Relaxed structures: ZnSnCTe

Films of ZnSnCTe with (11-20) faces were cut to different thicknesses. Each has the bulk's composition, and bare surfaces. Indices refer to the conventional cell of the ordered crystal (R3m). The in-plane lattice was held at the bulk's, and all atoms relaxed.

ZnSnCTe (R3m), relaxed in PBEsol (Quantum ESPRESSO):
{"group": "R3m", "cell": {"a": 3.772, "c": 20.853}, "sites": [["C", "3a", 0, 0, 0.6332], ["Sn", "3a", 0, 0, 0.5324], ["Te", "3a", 0, 0, 0.1115], ["Zn", "3a", 0, 0, 0.9729]]}

The (11-20) surface of ZnSnCTe (R3m), 3.8 Å film, relaxed in PBEsol (Quantum ESPRESSO):
8
Lattice="7.285 -0.0011 0 -1.9525 6.2354 0 0 0 14.8833" pbc="T T F"
Te 4.1 2.335 6.264
C -0.79 5.236 6.51
Sn 1.093 6.034 6.733
Zn -0.666 3.541 7.403
Zn 0.31 0.423 7.48
Sn 2.07 2.916 8.15
C 0.186 2.118 8.373
Te 3.124 5.453 8.619

The (11-20) surface of ZnSnCTe (R3m), 5.6 Å film, relaxed in PBEsol (Quantum ESPRESSO):
12
Lattice="7.285 -0.0011 0 -1.9525 6.2354 0 0 0 16.7666" pbc="T T F"
Te 3.92 2.545 6.099
Sn 1.133 5.828 6.156
Zn -0.968 3.319 7.078
C -0.403 5.199 7.697
Zn 0.281 0.445 8.383
C 0.233 2.316 8.383
Sn 2.301 2.955 8.383
Te 2.984 5.704 8.383
C -0.403 5.199 9.069
Zn -0.968 3.319 9.688
Sn 1.133 5.828 10.611
Te 3.92 2.545 10.668
